MgCePd2P2 (P-3m1)

This crystal was modelled from MgLaNi2P2 (P-3m1) by replacing La by Ce, then replacing Ni by Pd.

Structure relaxed by r2SCAN in our DFT code. Also run on that structure: RPA@r2SCAN (VASP). Relaxed separately: the hybrid HSE06 (our DFT code) and PBEsol (GPAW).

Computing times, on virtual CPUs of a shared AMD EPYC server
Method | k-points | One run
r2SCAN (our DFT code) | 10×10×5 | 90 s on 1 CPU
r2SCAN (VASP) | 10×10×5 | not given
PBEsol (GPAW) | 10×10×5 | not given
r2SCAN+rVV10 (our DFT code) | 10×10×5 | 2.2 min on 2 CPUs
N12-SX (VASP) | 6×6×3 | not given
HSE06 (our DFT code) | 10×10×5 | 2.6 min on 8 CPUs
RPA@r2SCAN (VASP) | n/a | not given
One run is the wall time to compute the 6-atom cell from scratch, at fixed geometry with those k-points, plus any analysis of its bands, orbitals and charges, which differs between methods. The RPA's time for a cell covers about twenty starts of its program, on the primitive cell and several k-meshes, which count as one run.

The formation energy's elemental references include orthorhombic P. The RPA's numerical error is about 5 meV per atom in a crystal with a clear gap and 15 in one without, or at times three times that, so it doesn't resolve smaller differences.

Property | Method and value
Band gap (eV) | r2SCAN gives 0.10, HSE06 gives 0.54, PBEsol gives 0.10
Formation energy (eV/atom) | r2SCAN gives −1.048, HSE06 gives −1.171, PBEsol gives −1.002, RPA@r2SCAN gives −1.049
Volume per atom (Å³) | r2SCAN gives 17.43, HSE06 gives 17.08, PBEsol gives 16.95
Harmonic-mean hole mass (m_e) | HSE06 gives 0.92

At 0 K, the machine-learned potential PET-OMat-S finds no imaginary vibration in a supercell of 24 atoms.

data_MgCePd2P2
_symmetry_space_group_name_H-M 'P-3m1'
_symmetry_Int_Tables_number 164
_cell_length_a 4.146
_cell_length_b 4.146
_cell_length_c 7.025
_cell_angle_alpha 90
_cell_angle_beta 90
_cell_angle_gamma 120
loop_
_atom_site_label
_atom_site_fract_x
_atom_site_fract_y
_atom_site_fract_z
Mg1 0 0 0.5
P1 0.6667 0.3333 0.2433
Pd1 0.3333 0.6667 0.3124
Ce1 0 0 0